Relaxed structures: BiTaO4

In BiTaO4, a fraction x of the Ta atoms was replaced by Nb. Every composition used one cell of 12 atoms with 2 of these sites, and the atoms and the lattice relaxed.

BiNbO4 (Pmn21), unstable to distortion according to a learned potential, relaxed in PBEsol (VASP):
{"group": "Pmn2_1", "cell": {"a": 3.215, "b": 11.367, "c": 4.556}, "sites": [["Bi", "2a", 0, 0.3906, 0.9593], ["Nb", "2a", 0, 0.8883, 0.4824], ["O", "2a", 0, 0.0345, 0.211], ["O", "2a", 0, 0.1622, 0.7665], ["O", "2a", 0, 0.4694, 0.4091], ["O", "2a", 0, 0.7418, 0.6716]]}
